Relaxed structures: Ba2CrNbO6

A uniaxial stress strained Ba2CrNbO6 along [111]. Positive strain is tensile. The atoms and the rest of the lattice relaxed, so that the only stress is the imposed one.

Ba2CrNbO6 (Fm-3m), spin-polarized, not the ground state, relaxed in PBEsol (VASP):
{"group": "Fm-3m", "cell": {"a": 7.987}, "sites": [["Ba", "8c", 0.25, 0.25, 0.25], ["Cr", "4a", 0, 0, 0], ["Nb", "4b", 0, 0, 0.5], ["O", "24e", 0, 0, 0.25]]}

Ba2CrNbO6 (Fm-3m), spin-polarized, not the ground state, relaxed in WC (GPAW):
{"group": "Fm-3m", "cell": {"a": 8.003}, "sites": [["Ba", "8c", 0.25, 0.25, 0.25], ["Cr", "4a", 0, 0, 0], ["Nb", "4b", 0, 0, 0.5], ["O", "24e", 0, 0, 0.2505]]}

Ba2CrNbO6 (Fm-3m), -1.6% uniaxial strain along [111], spin-polarized, not the ground state, relaxed in PBEsol (VASP):
{"group": "R-3m", "cell": {"a": 5.67, "c": 13.613}, "sites": [["Ba", "6c", 0, 0, 0.2493], ["Cr", "3a", 0, 0, 0], ["Nb", "3b", 0, 0, 0.5], ["O", "18h", 0.0002, 0.5001, 0.2504]]}

Ba2CrNbO6 (Fm-3m), -0.8% uniaxial strain along [111], spin-polarized, not the ground state, relaxed in PBEsol (VASP):
{"group": "R-3m", "cell": {"a": 5.659, "c": 13.723}, "sites": [["Ba", "6c", 0, 0, 0.2497], ["Cr", "3a", 0, 0, 0], ["Nb", "3b", 0, 0, 0.5], ["O", "18h", 0.0001, 0.5, 0.2502]]}

Ba2CrNbO6 (Fm-3m), +0.8% uniaxial strain along [111], spin-polarized, not the ground state, relaxed in PBEsol (VASP):
{"group": "R-3m", "cell": {"a": 5.637, "c": 13.945}, "sites": [["Ba", "6c", 0, 0, 0.2503], ["Cr", "3a", 0, 0, 0], ["Nb", "3b", 0, 0, 0.5], ["O", "18h", 0.0002, 0.5001, 0.7501]]}

Ba2CrNbO6 (Fm-3m), +1.6% uniaxial strain along [111], spin-polarized, not the ground state, relaxed in PBEsol (VASP):
{"group": "R-3m", "cell": {"a": 5.626, "c": 14.055}, "sites": [["Ba", "6c", 0, 0, 0.2507], ["Cr", "3a", 0, 0, 0], ["Nb", "3b", 0, 0, 0.5], ["O", "18h", 0.0003, 0.5001, 0.7503]]}

Ba2CrNbO6 (Fm-3m), +1.6% uniaxial strain along [111], spin-polarized, not the ground state, relaxed in WC (GPAW):
{"group": "R-3m", "cell": {"a": 5.638, "c": 14.083}, "sites": [["Ba", "6c", 0, 0, 0.2506], ["Cr", "3a", 0, 0, 0], ["Nb", "3b", 0, 0, 0.5], ["O", "18h", 0.0004, 0.5002, 0.2495]]}

Ba2CrNbO6 (Fm-3m), +1.6% uniaxial strain along [111], other dimensions held, spin-polarized, not the ground state, relaxed in PBEsol (VASP):
{"group": "R-3m", "cell": {"a": 5.648, "c": 14.055}, "sites": [["Ba", "6c", 0, 0, 0.2505], ["Cr", "3a", 0, 0, 0], ["Nb", "3b", 0, 0, 0.5], ["O", "18h", 0.0001, 0.5, 0.2497]]}
